Computed properties of Mg2CdSnO4 (Pm)

The starting structure is that of SnO (P4/nmm), with 1/2 of the Sn replaced by Mg and 1/4 of the Sn replaced by Cd in one ordered arrangement.

Method
Structure relaxed by rev-vdW-DF2 in the program VASP. Also run on that structure: G0W0@PBEsol (VASP). Relaxed separately: the machine-learned potential SevenNet-0+D3(BJ).

Computing times, on virtual CPUs of a shared Intel Xeon server
Method | k-points | One run
rev-vdW-DF2 (VASP) | 7×6×4 | not given
r2SCAN (GPAW) | 7×6×4 | 5.5 min on 6 CPUs
HSE06@PBE (GPAW) | 4×4×2 | 3.9 min on 2 CPUs
G0W0@PBEsol (VASP) | 3×3×2 | not given
SevenNet-0+D3(BJ) | n/a | under 1 s on 1 CPU
One run is the wall time to compute the 8-atom cell from scratch, at fixed geometry with those k-points, plus any analysis of its bands, orbitals and charges, which differs between methods.

The G0W0@PBEsol k-mesh misses a band edge, which was reached by a step of 0.57 eV along the rev-vdW-DF2 bands.

Properties
Property | rev-vdW-DF2 | G0W0@PBEsol | SevenNet-0+D3(BJ)
Band gap (eV) | 0.56 | 1.50 | n/a
Formation energy (eV/atom) | −1.941 | n/a | −1.860
Volume per atom (Å³) | 12.93 | n/a | 12.74
Bulk modulus (GPa) | 100 | n/a | 97
Harmonic-mean electron mass (m_e) | 0.638 | n/a | n/a

In rev-vdW-DF2 the gap is indirect; the valence edge is mainly O p and Sn s; the conduction edge is mainly O p and Cd s. Local-orbital PBEsol+D3 in the program SIESTA has no result, as its relaxation didn't settle in 14 steps.

Stability
At 0 K, rev-vdW-DF2 finds no imaginary vibration at the zone centre.

Structure
Monoclinic, Pm (No. 6), with a = 3.498 Å, b = 4.037 Å, c = 7.400 Å, β = 98.3°
O 1b (0.262, 1/2, 0.820), 1a (0.835, 0, 0.957), 1b (0.616, 1/2, 0.220), 1a (0.111, 0, 0.504)
Mg 1a (0.277, 0, 0.793), 1b (0.796, 1/2, 0.968)
Cd 1a (0.301, 0, 0.220)
Sn 1b (0.802, 1/2, 0.518)